Relaxed structures: SrSnP2O8

In SrSnP2O8, one P atom in 6 was replaced by Si, Ti or As. All runs used one cell of 36 atoms, in which the atoms and the lattice relaxed.

Si substituting for P in SrSnP2O8 (C2/m), 1 in 6, spin-polarized, relaxed in HSE06:
36
Lattice="-0.4013 0 7.5009 8.2347 0 0.0759 -4.1173 7.934 -0.038" pbc="T T T"
Sr 4.306 2.739 0.125
Sr 0.188 5.195 0.087
O -2.4 5.027 0.742
O 5.523 0 0.754
O 1.717 2.907 0.78
O 0.192 1.396 2.079
P 1.044 2.705 2.112
O 4.31 6.539 2.117
P 5.063 0 2.189
P 5.161 5.229 2.15
O 0.07 3.904 2.335
O 4.201 1.274 2.394
O 4.187 4.03 2.373
O 0.084 6.66 2.356
O 6.173 0 3.232
O 1.948 2.652 3.337
O -2.169 5.282 3.299
Sn -0.097 0 3.583
Sn -0.246 5.273 3.847
Sn 3.872 2.661 3.885
O 1.79 0 4.053
O 5.837 2.645 4.303
O 1.72 5.289 4.265
O -0.449 1.355 5.099
O 3.668 6.579 5.137
Si 2.698 0 5.346
O -0.534 3.868 5.326
O 3.556 1.369 5.428
P -1.382 2.564 5.358
O 3.583 4.066 5.364
P 2.735 5.37 5.396
O -0.561 6.565 5.39
O 1.869 0 6.815
O 6.286 2.386 6.82
O 2.168 5.548 6.782
Sr 7.448 0 7.444

Si substituting for P in SrSnP2O8 (C2/m), 1 in 6, spin-polarized, relaxed in PBEsol:
36
Lattice="-0.4066 0 7.4857 8.1266 0 0.0639 -4.0633 7.9396 -0.032" pbc="T T T"
Sr 4.205 2.659 0.109
Sr 0.142 5.28 0.077
O -2.369 5.059 0.731
O 5.512 0 0.751
O 1.694 2.88 0.763
O 0.129 1.392 2.058
P 0.994 2.704 2.099
P 5.058 5.236 2.131
O 4.192 6.547 2.09
P 4.993 0 2.176
O 4.11 1.283 2.337
O 0.024 3.925 2.285
O 4.087 4.014 2.316
O 0.047 6.657 2.306
O 6.035 0 3.303
O -2.201 5.289 3.334
O 1.863 2.651 3.366
Sn -0.101 0 3.59
Sn -0.247 5.287 3.83
Sn 3.816 2.652 3.862
O 1.811 0 4.009
O 5.804 2.654 4.23
O 1.741 5.285 4.198
O -0.404 1.36 5.127
O 3.659 6.58 5.159
O -0.502 3.894 5.342
Si 2.633 0 5.393
O 3.557 1.358 5.416
P -1.354 2.577 5.357
O 3.562 4.046 5.374
P 2.709 5.362 5.389
O -0.506 6.582 5.384
O 1.84 0 6.823
O 6.173 2.406 6.804
O 2.11 5.534 6.772
Sr 7.461 0 7.413

Si substituting for P in SrSnP2O8 (C2/m), 1 in 6, spin-polarized, relaxed in r2SCAN:
36
Lattice="-0.4285 0 7.4782 8.1441 0 0.041 -4.072 7.9477 -0.0205" pbc="T T T"
Sr 4.241 2.726 0.104
Sr 0.169 5.222 0.084
O 5.467 0 0.732
O -2.398 5.063 0.742
O 1.674 2.885 0.763
O 0.133 1.395 2.07
P 0.991 2.703 2.097
P 5.063 5.245 2.118
O 4.205 6.553 2.09
P 4.977 0 2.16
O 4.108 1.278 2.346
O 0.021 3.912 2.305
O 4.093 4.036 2.326
O 0.036 6.67 2.326
O 6.051 0 3.246
O 1.877 2.657 3.341
O -2.195 5.29 3.32
Sn -0.115 0 3.584
Sn 3.815 2.664 3.847
Sn -0.257 5.284 3.827
O 1.788 0 4.008
O 5.791 2.646 4.232
O 1.719 5.302 4.212
O -0.425 1.36 5.11
O 3.647 6.588 5.13
Si 2.662 0 5.332
O -0.511 3.88 5.316
O 3.561 4.067 5.336
O 3.533 1.366 5.402
P -1.362 2.575 5.35
P 2.71 5.373 5.371
O -0.539 6.581 5.381
O 1.847 0 6.79
O 6.199 2.413 6.775
O 2.127 5.534 6.755
Sr 7.382 0 7.392

Ti substituting for P in SrSnP2O8 (C2/m), 1 in 6, spin-polarized, relaxed in HSE06:
36
Lattice="-0.4021 0 7.4771 8.319 0 0.0794 -4.1595 8.0186 -0.0397" pbc="T T T"
Sr 4.389 2.882 0.114
Sr 0.23 5.136 0.074
O 5.465 0 0.688
O -2.403 5.082 0.732
O 1.757 2.937 0.771
P 5.067 0 2.145
O 0.215 1.424 2.068
P 1.089 2.718 2.106
P 5.248 5.3 2.146
O 4.374 6.595 2.108
O 0.116 3.926 2.33
O 4.237 1.286 2.397
O 4.275 4.092 2.369
O 0.077 6.733 2.358
O 6.245 0 3.119
O 2.01 2.66 3.319
O -2.15 5.359 3.279
Sn -0.139 0 3.531
Sn -0.213 5.3 3.825
Sn 3.946 2.719 3.865
O 1.739 0 4.075
O 1.766 5.327 4.211
O 5.926 2.692 4.251
O -0.503 1.333 5.065
O 3.657 6.686 5.105
P -1.388 2.581 5.309
O -0.488 3.846 5.27
O 3.672 4.172 5.309
P 2.772 5.437 5.348
O -0.505 6.508 5.413
Ti 2.691 0 5.51
O 3.655 1.511 5.453
O 2.199 5.58 6.739
O 6.359 2.438 6.779
O 1.675 0 7.13
Sr 7.411 0 7.412

Ti substituting for P in SrSnP2O8 (C2/m), 1 in 6, spin-polarized, relaxed in PBEsol:
36
Lattice="-0.407 0 7.4665 8.2055 0 0.0673 -4.1028 8.0304 -0.0337" pbc="T T T"
Sr 4.284 2.82 0.104
Sr 0.181 5.21 0.071
O 5.493 0 0.707
O -2.384 5.11 0.723
O 1.718 2.92 0.757
O 0.135 1.426 2.044
P 4.998 0 2.142
P 1.028 2.718 2.099
P 5.13 5.313 2.133
O 4.237 6.604 2.078
O 4.143 1.297 2.334
O 0.062 3.949 2.291
O 4.165 4.081 2.324
O 0.04 6.733 2.3
O 6.079 0 3.239
O 1.921 2.653 3.346
O -2.182 5.377 3.312
Sn -0.155 0 3.544
Sn 3.889 2.707 3.848
Sn -0.214 5.324 3.814
O 1.747 0 3.998
O 1.789 5.324 4.149
O 5.892 2.706 4.183
O -0.464 1.336 5.107
O 3.639 6.694 5.141
P -1.358 2.601 5.313
O -0.44 3.868 5.283
O 3.663 4.162 5.317
P 2.745 5.429 5.347
O -0.459 6.51 5.421
Ti 2.638 0 5.52
O 3.644 1.52 5.455
O 2.143 5.549 6.737
O 6.246 2.482 6.771
O 1.708 0 7.057
Sr 7.437 0 7.393

Ti substituting for P in SrSnP2O8 (C2/m), 1 in 6, spin-polarized, relaxed in r2SCAN:
36
Lattice="-0.4402 0 7.451 8.2243 0 0.0317 -4.1122 8.0322 -0.0158" pbc="T T T"
Sr 4.325 2.88 0.087
Sr 0.212 5.152 0.071
O 5.41 0 0.66
O -2.409 5.118 0.736
O 1.704 2.915 0.752
P 4.97 0 2.107
O 0.144 1.422 2.054
P 1.026 2.713 2.089
P 5.138 5.319 2.105
O 4.256 6.611 2.069
O 4.133 1.291 2.333
O 0.057 3.931 2.3
O 4.169 4.102 2.315
O 0.021 6.741 2.317
O 6.103 0 3.138
O 1.931 2.663 3.318
O -2.182 5.369 3.302
Sn -0.166 0 3.534
Sn 3.883 2.718 3.817
Sn -0.229 5.314 3.801
O 1.732 0 4.014
O 1.762 5.342 4.149
O 5.874 2.69 4.165
O -0.482 1.337 5.081
O 3.63 6.695 5.097
P -1.369 2.595 5.299
O -0.461 3.857 5.252
O 3.651 4.175 5.268
P 2.743 5.437 5.315
O 3.625 1.513 5.418
O -0.487 6.519 5.402
Ti 2.648 0 5.49
O 6.267 2.477 6.72
O 2.155 5.555 6.705
O 1.661 0 7.115
Sr 7.317 0 7.347

As substituting for P in SrSnP2O8 (C2/m), 1 in 6, relaxed in HSE06:
36
Lattice="-0.3968 0 7.5612 8.2096 0 0.0795 -4.1048 7.9281 -0.0397" pbc="T T T"
Sr 4.264 2.737 0.132
Sr 0.159 5.191 0.093
O 5.524 0 0.769
O 1.723 2.941 0.822
O -2.381 4.987 0.782
O 0.209 1.387 2.1
P 1.047 2.706 2.143
O 4.314 6.541 2.14
P 5.04 0 2.193
P 5.152 5.222 2.183
O 4.18 1.277 2.401
O 0.055 3.889 2.366
O 4.16 4.039 2.406
O 0.075 6.651 2.361
O 6.131 0 3.259
O -2.164 5.285 3.339
O 1.94 2.643 3.379
Sn -0.129 0 3.595
Sn 3.872 2.664 3.895
Sn -0.233 5.265 3.856
O 1.8 0 4.063
O 5.83 2.646 4.319
O 1.725 5.282 4.279
O -0.437 1.36 5.108
O 3.668 6.568 5.148
P -1.372 2.567 5.379
O -0.528 3.875 5.351
O 3.577 4.053 5.391
P 2.732 5.361 5.419
O -0.503 6.553 5.429
As 2.596 0 5.533
O 3.602 1.375 5.469
O 6.268 2.388 6.842
O 2.164 5.54 6.803
O 1.782 0 6.953
Sr 7.52 0 7.495

As substituting for P in SrSnP2O8 (C2/m), 1 in 6, relaxed in PBEsol:
36
Lattice="-0.4242 0 7.5158 8.1261 0 0.0449 -4.0631 7.9454 -0.0225" pbc="T T T"
Sr 4.228 2.748 0.121
Sr 0.165 5.197 0.099
O 5.475 0 0.728
O 1.695 2.963 0.794
O -2.368 4.982 0.771
O 0.162 1.38 2.044
P 0.999 2.714 2.115
P 5.062 5.232 2.137
O 4.225 6.566 2.066
P 4.956 0 2.151
O 4.084 1.289 2.329
O -0.015 3.897 2.327
O 4.048 4.049 2.349
O 0.021 6.656 2.306
O 6.007 0 3.274
O 1.856 2.647 3.391
O -2.207 5.299 3.368
Sn -0.139 0 3.568
Sn -0.25 5.279 3.834
Sn 3.813 2.666 3.856
O 1.819 0 3.986
O 5.798 2.651 4.217
O 1.735 5.294 4.195
O -0.401 1.357 5.108
O 3.662 6.588 5.131
P -1.355 2.571 5.358
O -0.505 3.891 5.355
O 3.558 4.055 5.377
P 2.708 5.374 5.38
O -0.473 6.559 5.433
As 2.566 0 5.505
O 3.59 1.386 5.455
O 6.177 2.387 6.787
O 2.114 5.559 6.764
O 1.751 0 6.94
Sr 7.405 0 7.401

As substituting for P in SrSnP2O8 (C2/m), 1 in 6, relaxed in r2SCAN:
36
Lattice="-0.4428 0 7.529 8.125 0 0.0248 -4.0625 7.9425 -0.0124" pbc="T T T"
Sr 4.206 2.743 0.1
Sr 0.144 5.199 0.088
O 5.466 0 0.73
O 1.663 2.93 0.798
O -2.399 5.013 0.785
P 4.945 0 2.145
O 0.142 1.383 2.082
P 0.982 2.705 2.122
P 5.045 5.238 2.134
O 4.205 6.559 2.095
O 4.079 1.281 2.333
O -0.011 3.892 2.337
O 4.051 4.05 2.35
O 0.016 6.662 2.32
O 5.999 0 3.255
O 1.862 2.646 3.373
O -2.201 5.296 3.361
Sn -0.161 0 3.593
Sn 3.809 2.666 3.843
Sn -0.253 5.277 3.831
O 1.785 0 4.016
O 5.782 2.65 4.223
O 1.719 5.292 4.21
O -0.425 1.362 5.119
O 3.637 6.581 5.131
O -0.509 3.885 5.336
O 3.553 4.057 5.348
O 3.583 1.378 5.427
P -1.362 2.579 5.367
P 2.7 5.363 5.379
O -0.479 6.565 5.414
As 2.573 0 5.499
O 6.176 2.419 6.773
O 2.113 5.523 6.761
O 1.781 0 6.938
Sr 7.409 0 7.414
